Relaxed structures: Ti3Pt

Superlattices of Ti3Pt and Ti3Ni were built with (111) interfaces. Each has n planes of Pt and then n of Ni, and n was varied. Each stands free: its atoms and lattice relaxed, so the two kinds of layer share one in-plane lattice. The two pure crystals are given unstrained, in the same structure.

Ti3Pt (Pm-3n), relaxed in r2SCAN (VASP):
{"group": "Pm-3n", "cell": {"a": 5.026}, "sites": [["Pt", "2a", 0, 0, 0], ["Ti", "6c", 0, 0.5, 0.25]]}

Ti6NiPt (Pm-3), 1 + 1 superlattice, relaxed in PBEsol (VASP):
{"group": "Pm-3", "cell": {"a": 4.927}, "sites": [["Ni", "1a", 0, 0, 0], ["Pt", "1b", 0.5, 0.5, 0.5], ["Ti", "6f", 0, 0.5, 0.245]]}

Ti6NiPt (F4132), 2 + 2 superlattice, relaxed in PBEsol (VASP):
{"group": "F4_132", "cell": {"a": 9.856}, "sites": [["Ni", "8a", 0, 0, 0], ["Pt", "8b", 0, 0, 0.5], ["Ti", "48g", 0.0017, 0.125, 0.2483]]}

Ti3Ni (Pm-3n), relaxed in r2SCAN (VASP):
{"group": "Pm-3n", "cell": {"a": 4.921}, "sites": [["Ni", "2a", 0, 0, 0], ["Ti", "6c", 0, 0.5, 0.25]]}
